Relaxed structures from a DFT study of Sb on Al's site in Al2O3 (R-3c); Sb relaxed off the site

They can include metastable forms, forms that only their symmetry keeps from distorting, and reference structures, such as a clean host or a free molecule. Many lattices were held, and may come from another functional.

A supercell with the defect (31 Al, 48 O and 1 Sb atoms, charge -2), relaxed in r2SCAN:
80
Lattice="-4.7539 -8.2341 0 -9.5079 0 0 -4.7539 -2.7447 -8.6536" pbc="T T T"
Al -9.517 -8.133 -8.467
Al -11.794 -4.16 -8.466
Al -7.213 -4.174 -8.466
Al -14.261 -8.234 -8.404
O -13.429 -9.563 -7.552
O -8.383 -9.23 -7.605
O -11.145 -8.37 -7.561
O -15.829 -8.287 -7.553
O -13.525 -6.849 -7.553
O -8.754 -6.698 -7.585
O -10.934 -5.539 -7.585
O -6.194 -5.469 -7.563
O -13.314 -4.593 -7.605
O -8.837 -4.229 -7.585
O -11.184 -2.629 -7.562
O -6.828 -2.644 -7.599
Sb -4.753 -2.744 -7.478
Al -11.894 -6.883 -6.713
Al -7.109 -6.86 -6.713
Al -9.521 -2.727 -6.713
Al -9.508 -5.49 -6.257
Al -16.651 -9.598 -6.193
Al -11.89 -9.62 -6.193
Al -14.249 -5.486 -6.195
O -14.979 -9.709 -5.376
O -12.628 -8.12 -5.375
O -7.857 -8.094 -5.38
O -15.179 -6.877 -5.376
O -10.423 -6.854 -5.411
O -12.589 -5.62 -5.38
O -7.869 -5.602 -5.411
O -10.232 -4.017 -5.412
O -8.081 -2.757 -5.378
O -10.375 -9.617 -5.237
O -5.503 -4.177 -5.239
O -12.647 -2.677 -5.234
Al -14.262 -8.234 -4.466
Al -9.52 -8.223 -4.549
Al -11.869 -4.114 -4.549
Al -7.136 -4.134 -4.549
Al -4.754 -2.746 -4.297
Al -11.895 -6.86 -4.072
Al -7.128 -6.871 -4.073
Al -9.502 -2.737 -4.072
O -3.82 -4.109 -3.251
O -6.402 -2.871 -3.251
O -10.962 -8.183 -3.201
O -6.218 -8.233 -3.22
O -13.529 -6.966 -3.221
O -8.784 -6.955 -3.246
O -11.14 -5.382 -3.248
O -6.448 -5.4 -3.203
O -8.601 -4.13 -3.248
O -11.114 -2.883 -3.201
O -8.777 -1.267 -3.221
O -4.041 -1.252 -3.25
Al -4.755 -5.477 -2.456
Al -7.12 -1.378 -2.455
Al -2.387 -1.38 -2.455
Al -9.508 -5.49 -2.399
Al -9.515 -8.246 -1.952
Al -11.891 -4.105 -1.953
Al -7.117 -4.119 -1.953
Al -14.263 -8.234 -1.605
O -7.883 -8.352 -1.138
O -12.464 -8.337 -1.123
O -10.211 -6.749 -1.083
O -5.567 -6.626 -1.127
O -12.797 -5.465 -1.141
O -8.067 -5.471 -1.082
O -10.245 -4.255 -1.083
O -5.48 -4.191 -1.089
O -7.842 -2.654 -1.141
O -3.139 -2.652 -1.088
O -10.494 -1.509 -1.127
O -5.643 -1.393 -1.088
Al -7.217 -6.854 -0.244
Al -11.834 -6.79 -0.246
Al -9.472 -2.826 -0.247
Al -4.754 -2.745 -0.242

A supercell with the defect (63 Al, 96 O and 1 Sb atoms, charge -2), relaxed in r2SCAN:
160
Lattice="9.5079 -5.4894 -4.3268 0 10.9788 -4.3268 9.5079 5.4894 4.3268" pbc="T T T"
Sb 9.508 5.49 -7.5
Al 9.513 2.781 -6.201
Al 7.16 6.839 -6.201
Al 11.851 6.848 -6.201
O 8.783 -1.416 -5.427
O 8.577 1.373 -5.412
O 11.181 2.616 -5.395
O 6.183 5.477 -5.395
O 13.539 6.741 -5.412
O 15.851 8.315 -5.427
O 6.408 8.355 -5.412
O 11.16 8.375 -5.395
O 3.89 9.57 -5.427
O 8.757 4.069 -5.221
O 11.114 5.55 -5.221
O 8.652 6.85 -5.22
Al 9.519 0.05 -4.575
Al 4.791 8.2 -4.575
Al 14.213 8.219 -4.575
Al 7.126 4.104 -4.532
Al 11.899 4.12 -4.532
Al 9.499 8.245 -4.532
Al 9.508 5.49 -4.262
Al 9.498 -2.626 -4.149
Al 7.13 1.373 -4.08
Al 11.893 1.38 -4.098
Al 4.756 5.479 -4.098
Al 14.262 5.488 -4.08
Al 16.541 9.538 -4.149
Al 2.485 9.556 -4.149
Al 7.132 9.607 -4.08
Al 11.874 9.61 -4.098
O 10.643 -3.735 -3.293
O 5.497 -1.246 -3.257
O 10.241 -1.189 -3.265
O 12.807 0.003 -3.259
O 5.484 1.264 -3.25
O 10.234 1.292 -3.256
O 15.179 4.118 -3.25
O 3.107 5.376 -3.259
O 17.347 5.384 -3.257
O 5.51 6.959 -3.256
O 3.358 8.194 -3.265
O 12.78 8.217 -3.256
O 0.951 9.119 -3.292
O 14.925 9.464 -3.265
O 7.86 11.087 -3.25
O 12.61 11.09 -3.259
O 16.929 11.085 -3.292
O 5.68 12.331 -3.257
O 7.872 -2.87 -3.246
O 8.049 0 -3.245
O 7.822 2.814 -3.173
O 12.623 2.851 -3.246
O 5.665 4.111 -3.246
O 10.45 4.126 -3.217
O 7.856 5.356 -3.217
O 12.668 5.367 -3.173
O 10.218 6.987 -3.217
O 14.992 6.97 -3.245
O 8.034 8.287 -3.173
O 17.566 8.253 -3.246
O 5.484 9.498 -3.245
O 10.236 9.506 -3.246
O 3.086 11.086 -3.246
Al 7.141 -1.385 -2.399
Al 11.891 -1.388 -2.422
Al 4.762 2.748 -2.411
Al 14.255 2.75 -2.411
Al 9.507 2.776 -2.41
Al 7.159 6.847 -2.41
Al 11.858 6.846 -2.41
Al 2.36 6.865 -2.422
Al 16.645 6.877 -2.399
Al 4.738 10.977 -2.399
Al 9.507 10.971 -2.411
Al 14.273 10.992 -2.422
Al 14.244 0.001 -1.955
Al 2.387 4.133 -1.955
Al 11.893 12.335 -1.955
Al 4.766 -0.007 -1.941
Al 9.511 0.015 -1.931
Al 7.153 4.125 -1.914
Al 11.867 4.132 -1.914
Al 16.639 4.132 -1.941
Al 4.765 8.224 -1.931
Al 9.504 8.211 -1.914
Al 14.247 8.23 -1.931
Al 7.118 12.344 -1.941
O 8.592 -1.354 -1.078
O 13.332 -1.362 -1.087
O 1.815 -0.097 -1.141
O 6.408 -0.109 -1.089
O 11.158 -0.099 -1.096
O 15.875 -0.12 -1.148
O 4.065 1.492 -1.099
O 8.79 1.482 -1.079
O 13.521 1.488 -1.109
O 18.192 1.621 -1.141
O 10.965 2.745 -1.081
O 1.466 2.78 -1.148
O 6.22 2.75 -1.075
O 15.692 2.775 -1.099
O 4.036 4.015 -1.109
O 8.784 4.009 -1.051
O 13.524 4.011 -1.075
O 1.662 5.603 -1.087
O 6.403 5.6 -1.081
O 11.152 5.603 -1.051
O 15.906 5.604 -1.089
O 3.843 6.855 -1.096
O 8.587 6.856 -1.051
O 13.338 6.872 -1.079
O 6.396 8.115 -1.079
O 11.156 8.124 -1.081
O 15.892 8.118 -1.078
O 4.039 9.704 -1.078
O 8.78 9.707 -1.075
O 13.523 9.713 -1.096
O 6.209 10.973 -1.089
O 10.967 10.966 -1.109
O 8.767 12.202 -1.099
O 13.529 12.227 -1.087
O 11.182 13.809 -1.148
O 8.516 14.945 -1.141
Al 7.144 1.365 -0.252
Al 11.881 1.374 -0.259
Al 16.533 1.392 -0.254
Al 2.447 1.455 -0.254
Al 4.757 5.492 -0.259
Al 14.262 5.505 -0.252
Al 7.118 9.599 -0.252
Al 11.886 9.603 -0.259
Al 9.545 13.622 -0.254
Al 9.508 5.49 -0.14
Al 9.509 2.749 0.241
Al 4.81 2.758 0.23
Al 14.222 2.787 0.23
Al 7.134 6.859 0.241
Al 11.881 6.861 0.241
Al 9.491 10.924 0.23
O 10.421 1.36 1.067
O 15.075 1.456 1.081
O 7.842 2.615 1.06
O 12.592 2.64 1.051
O 3.231 2.685 1.081
O 5.498 4.243 1.051
O 10.228 4.213 1.1
O 8.043 5.505 1.1
O 12.83 5.484 1.06
O 5.475 6.764 1.067
O 10.253 6.751 1.1
O 12.628 8.345 1.067
O 7.852 8.37 1.06
O 10.434 9.585 1.051
O 10.217 12.328 1.081
Al 7.14 4.125 1.881
Al 11.874 4.121 1.881
Al 9.511 8.223 1.881
Al 9.508 5.489 2.722

A supercell with the defect (31 Al, 48 O and 1 Sb atoms, charge -2), relaxed in HSE06:
80
Lattice="-4.7509 -8.2288 0 -9.5018 0 0 -4.7509 -2.7429 -8.6486" pbc="T T T"
Al -9.51 -8.127 -8.474
Al -11.786 -4.157 -8.473
Al -7.208 -4.171 -8.473
Al -14.252 -8.228 -8.409
O -13.419 -9.557 -7.559
O -8.38 -9.228 -7.614
O -11.137 -8.364 -7.569
O -15.82 -8.282 -7.561
O -13.516 -6.842 -7.56
O -8.748 -6.693 -7.593
O -10.927 -5.535 -7.593
O -6.19 -5.464 -7.57
O -13.308 -4.585 -7.614
O -8.831 -4.226 -7.593
O -11.177 -2.627 -7.569
O -6.819 -2.641 -7.608
Sb -4.749 -2.741 -7.488
Al -11.886 -6.877 -6.722
Al -7.104 -6.856 -6.723
Al -9.514 -2.725 -6.722
Al -9.502 -5.486 -6.265
Al -16.64 -9.592 -6.201
Al -11.882 -9.613 -6.2
Al -14.24 -5.481 -6.202
O -14.969 -9.703 -5.384
O -12.619 -8.114 -5.384
O -7.852 -8.089 -5.389
O -15.17 -6.872 -5.384
O -10.417 -6.848 -5.42
O -12.581 -5.616 -5.39
O -7.864 -5.598 -5.421
O -10.225 -4.013 -5.421
O -8.075 -2.755 -5.388
O -10.366 -9.61 -5.247
O -5.5 -4.173 -5.249
O -12.639 -2.676 -5.244
Al -9.515 -8.217 -4.559
Al -11.86 -4.11 -4.559
Al -7.131 -4.131 -4.56
Al -14.253 -8.228 -4.474
Al -4.751 -2.743 -4.312
Al -11.888 -6.854 -4.081
Al -7.123 -6.867 -4.082
Al -9.495 -2.734 -4.081
O -8.778 -6.95 -3.257
O -11.132 -5.377 -3.258
O -8.595 -4.127 -3.258
O -3.817 -4.106 -3.261
O -6.398 -2.869 -3.261
O -4.038 -1.25 -3.26
O -10.955 -8.177 -3.211
O -6.214 -8.227 -3.231
O -13.519 -6.961 -3.231
O -6.444 -5.396 -3.213
O -11.106 -2.88 -3.21
O -8.772 -1.265 -3.231
Al -4.75 -5.473 -2.469
Al -7.116 -1.378 -2.469
Al -2.386 -1.377 -2.469
Al -9.501 -5.486 -2.41
Al -9.509 -8.24 -1.963
Al -11.883 -4.101 -1.963
Al -7.112 -4.115 -1.963
Al -14.254 -8.228 -1.609
O -12.788 -5.461 -1.152
O -7.837 -2.652 -1.153
O -12.459 -8.332 -1.133
O -7.878 -8.346 -1.15
O -10.205 -6.744 -1.094
O -5.561 -6.623 -1.137
O -8.061 -5.467 -1.093
O -10.237 -4.251 -1.094
O -5.475 -4.189 -1.101
O -3.136 -2.648 -1.1
O -10.486 -1.505 -1.137
O -5.641 -1.391 -1.1
Al -11.827 -6.785 -0.258
Al -7.212 -6.849 -0.256
Al -9.465 -2.823 -0.259
Al -4.751 -2.742 -0.256

A supercell with the defect (31 Al, 48 O and 1 Sb atoms, charge -2), relaxed in PBEsol:
80
Lattice="-4.7727 -8.2666 0 -9.5455 0 0 -4.7727 -2.7555 -8.6721" pbc="T T T"
Al -9.557 -8.168 -8.496
Al -11.842 -4.171 -8.494
Al -7.236 -4.19 -8.494
Al -14.317 -8.266 -8.432
O -13.477 -9.599 -7.577
O -8.415 -9.262 -7.625
O -11.191 -8.402 -7.59
O -15.892 -8.324 -7.579
O -13.581 -6.872 -7.578
O -8.79 -6.723 -7.614
O -10.977 -5.559 -7.614
O -6.216 -5.492 -7.592
O -13.364 -4.613 -7.626
O -8.871 -4.247 -7.614
O -6.859 -2.655 -7.616
O -11.227 -2.635 -7.59
Sb -4.771 -2.754 -7.496
Al -11.941 -6.907 -6.743
Al -7.139 -6.888 -6.744
Al -9.556 -2.738 -6.743
Al -9.546 -5.511 -6.281
Al -11.94 -9.655 -6.216
Al -16.714 -9.634 -6.217
Al -14.305 -5.511 -6.219
O -15.037 -9.748 -5.398
O -12.677 -8.149 -5.398
O -7.885 -8.124 -5.401
O -15.241 -6.904 -5.398
O -10.466 -6.88 -5.435
O -12.638 -5.645 -5.402
O -7.899 -5.626 -5.436
O -10.271 -4.031 -5.437
O -8.116 -2.766 -5.399
O -10.412 -9.658 -5.268
O -5.523 -4.188 -5.271
O -12.701 -2.687 -5.263
Al -9.558 -8.255 -4.575
Al -11.915 -4.13 -4.576
Al -7.164 -4.149 -4.576
Al -14.318 -8.266 -4.491
Al -4.773 -2.756 -4.318
Al -11.942 -6.886 -4.089
Al -7.156 -6.898 -4.09
Al -9.539 -2.747 -4.089
O -8.819 -6.983 -3.265
O -11.185 -5.401 -3.266
O -8.633 -4.146 -3.266
O -3.834 -4.122 -3.273
O -6.425 -2.884 -3.273
O -4.059 -1.256 -3.272
O -6.238 -8.264 -3.236
O -11.003 -8.214 -3.222
O -13.583 -6.997 -3.236
O -6.475 -5.418 -3.224
O -11.158 -2.896 -3.221
O -8.815 -1.267 -3.236
Al -4.774 -5.496 -2.478
Al -7.146 -1.384 -2.477
Al -2.398 -1.386 -2.478
Al -9.545 -5.511 -2.419
Al -9.551 -8.277 -1.965
Al -11.937 -4.121 -1.966
Al -7.146 -4.134 -1.966
Al -14.32 -8.266 -1.632
O -7.911 -8.388 -1.151
O -12.851 -5.487 -1.155
O -7.872 -2.661 -1.156
O -12.511 -8.371 -1.136
O -10.25 -6.774 -1.096
O -5.589 -6.648 -1.142
O -8.1 -5.491 -1.095
O -10.284 -4.273 -1.096
O -5.5 -4.208 -1.107
O -3.151 -2.661 -1.106
O -10.537 -1.517 -1.142
O -5.667 -1.398 -1.106
Al -7.242 -6.883 -0.258
Al -11.884 -6.817 -0.26
Al -9.509 -2.833 -0.262
Al -4.772 -2.754 -0.258
